Relaxed structures: NbAu2Ag

The outermost plane of Ag on both faces of a (110) film of NbAu2Ag was replaced by Li, Cu or Zn. The film has 16 atoms in its cell. They relaxed, at the in-plane lattice that an earlier step gave it.

A (110) film of NbAu2Ag, about 8 Å thick, relaxed in PBEsol (VASP):
16
Lattice="8.1662 0 0 0 4.076 0 0 0 19.0938" pbc="T T F"
Au 1.961 0 6.506
Au 6.205 0 6.506
Ag 4.083 2.038 6.471
Nb 0 2.038 6.677
Ag 4.083 0 8.494
Au 2.057 2.038 8.541
Au 6.109 2.038 8.541
Nb 0 0 8.555
Nb 0 2.038 10.539
Au 2.057 0 10.553
Au 6.109 0 10.553
Ag 4.083 2.038 10.599
Nb 0 0 12.417
Ag 4.083 0 12.623
Au 1.961 2.038 12.587
Au 6.205 2.038 12.587

A (110) film of NbAu2Ag, about 8 Å thick, with Li for the outermost Ag, relaxed in PBEsol (VASP):
16
Lattice="8.1662 0 0 0 4.076 0 0 0 19.1859" pbc="T T F"
Li 4.083 2.038 6.392
Au 1.884 0 6.591
Au 6.282 0 6.591
Nb 0 2.038 6.817
Ag 4.083 0 8.442
Au 2.148 2.038 8.583
Au 6.018 2.038 8.583
Nb 0 0 8.699
Nb 0 2.038 10.487
Au 2.148 0 10.603
Au 6.018 0 10.603
Ag 4.083 2.038 10.744
Nb 0 0 12.368
Au 1.884 2.038 12.595
Au 6.282 2.038 12.595
Li 4.083 0 12.793

A (110) film of NbAu2Ag, about 8 Å thick, with Cu for the outermost Ag, relaxed in PBEsol (VASP):
16
Lattice="8.1662 0 0 0 4.076 0 0 0 19.1859" pbc="T T F"
Au 2.017 0 6.584
Au 6.149 0 6.584
Nb 0 2.038 6.725
Cu 4.083 2.038 6.801
Ag 4.083 0 8.546
Nb 0 0 8.589
Au 2.06 2.038 8.583
Au 6.106 2.038 8.583
Au 2.06 0 10.603
Au 6.106 0 10.603
Nb 0 2.038 10.597
Ag 4.083 2.038 10.64
Cu 4.083 0 12.385
Nb 0 0 12.461
Au 2.017 2.038 12.602
Au 6.149 2.038 12.602

A (110) film of NbAu2Ag, about 8 Å thick, with Zn for the outermost Ag, relaxed in PBEsol (VASP):
16
Lattice="8.1662 0 0 0 4.076 0 0 0 19.1859" pbc="T T F"
Au 2.02 0 6.56
Au 6.146 0 6.56
Nb 0 2.038 6.687
Zn 4.083 2.038 6.678
Nb 0 0 8.556
Ag 4.083 0 8.561
Au 2.033 2.038 8.583
Au 6.133 2.038 8.583
Au 2.033 0 10.603
Au 6.133 0 10.603
Nb 0 2.038 10.63
Ag 4.083 2.038 10.624
Nb 0 0 12.499
Zn 4.083 0 12.508
Au 2.02 2.038 12.626
Au 6.146 2.038 12.626
